Computed properties of Gd2Co2SiGe5 (Amm2)

Gd2Co2SiGe5 was built from GdCoSi3 (I4mm) by replacing 83.3% of the Si by Ge in an ordered pattern.

The geometry is from PBEsol (420 eV cutoff) under symmetry constraints. Values from the hybrid HISS and the machine-learned potential MACE-MPA-0 follow a separate relaxation.

Computing times, on virtual CPUs of a shared AMD EPYC server
Method | k-points | One run
PBEsol | 6×6×6 | 2.9 min on 1 CPU
HISS | 6×6×6 | 2.2 min on 16 CPUs
MACE-MPA-0 | n/a | under 1 s on 1 CPU
One run is the wall time to compute the 10-atom cell from scratch, at fixed geometry with those k-points, plus any analysis of its bands, orbitals and charges, which differs between methods.

PBEsol: Without U the 4f levels lie too near the Fermi level. HISS: An open 4f shell can settle in one of several states, which need not be the lowest. HISS tends to make a metal's bands too wide and its moments too large, so a GGA is often nearer to measurement. HISS is a doubly range-separated hybrid on PBE, with exact exchange only at middle range. The density of states is a broadened average over interpolated bands, and can be 20% or more from the value at the Fermi level itself. Bulk Gd2Co2SiGe5 was computed with parallel spins. At its relaxed geometry under PBEsol, the lower of two antiparallel starts ends within 15 meV per magnetic atom, so the true order is left open.

Formation energy (eV/atom): PBEsol gives −0.647, MACE-MPA-0 gives −0.564
Spin moment per atom (μB): PBEsol gives 1.37, HISS gives 1.39
Volume per atom (Å³): PBEsol gives 16.95, HISS gives 16.86, MACE-MPA-0 gives 17.62
Bulk modulus (GPa): PBEsol gives 113, MACE-MPA-0 gives 117
Density of states within 0.4 eV of E_F (states/eV per atom): PBEsol gives 0.46, HISS gives 0.22
Shear modulus (GPa): PBEsol gives 59, MACE-MPA-0 gives 55

It has no band gap in PBEsol. It has none in HISS either.

At 0 K, PBEsol finds no imaginary vibration at the zone centre. Its PBEsol energy of mixing from GdCoSi3 and GdCoGe3 in the I4mm structure is +13 meV/atom.

The crystal is orthorhombic, Amm2 (No. 38), with a = 5.939 Å, b = 5.933 Å, c = 9.620 Å. Its sites are Ge 2a (0, 0, 0.432), 8f (0.254, 0.253, 0.258); Si 2b (1/2, 0, 0.931); Co 2b (1/2, 0, 0.156), 2a (0, 0, 0.663); Gd 2a (0, 0, 0.999), 2b (1/2, 0, 0.497).